Triclinic NaLiAg8Cl10 from first principles

NaLiAg8Cl10 was derived from NaAg4Br5 (C2/m; itself made from AgBr by substitution) by replacing Br by Cl, then replacing 50% of the Na by Li in an ordered pattern.

Method
We optimised the atoms and lattice with plane-wave PBE in VASP, keeping the symmetry. We then ran the hybrid B3LYP (VASP) on the result. For comparison we relaxed it with the machine-learned potential MACE-MPA-0.

Computing times, on virtual CPUs of a shared server
Method | k-points | One run
PBE (VASP) | 4×3×3 | 5 min on 6 CPUs
SCAN (VASP) | 4×3×3 | 5.4 min on 16 CPUs
B3LYP (VASP) | 2×2×2 | 5.9 min on 16 CPUs
MACE-MPA-0 | n/a | under 1 s on 1 CPU
One run is the wall time to compute the 20-atom cell from scratch, at fixed geometry with those k-points, plus any analysis of its bands, orbitals and charges, which differs between methods.

Structure
Triclinic, P-1 (No. 2), with a = 6.828 Å, b = 7.925 Å, c = 8.808 Å, α = 103.0°, β = 97.3°, γ = 106.9°
Li 1h (1/2, 1/2, 1/2)
Na 1f (1/2, 0, 1/2)
Cl 2i (0.212, 0.641, 0.403), 2i (0.206, 0.163, 0.405), 2i (0.006, 0.750, 0.009), 2i (0.593, 0.451, 0.211), 2i (0.392, 0.050, 0.804)
Ag 2i (0.898, 0.302, 0.299), 2i (0.093, 0.201, 0.696), 2i (0.299, 0.102, 0.104), 2i (0.305, 0.600, 0.099)

Properties
Property | Method and value
Band gap (eV) | PBE gives 1.39, B3LYP gives 3.21
Formation energy (eV/atom) | PBE gives −0.716, MACE-MPA-0 gives −0.799
Volume per atom (Å³) | PBE gives 21.74, MACE-MPA-0 gives 21.95
Bulk modulus (GPa) | MACE-MPA-0 gives 36
Harmonic-mean electron mass (m_e) | PBE gives 0.304

In PBE the gap is nearly direct in this ordered cell; the valence edge is mainly Ag d and Cl p; the conduction edge is mainly Ag s and Cl s. The tight-binding model GFN1-xTB disagrees on the harmonic-mean electron mass, giving 1.850 m_e.

Stability
At 0 K, MACE-MPA-0 finds no imaginary vibration in a supercell of 40 atoms.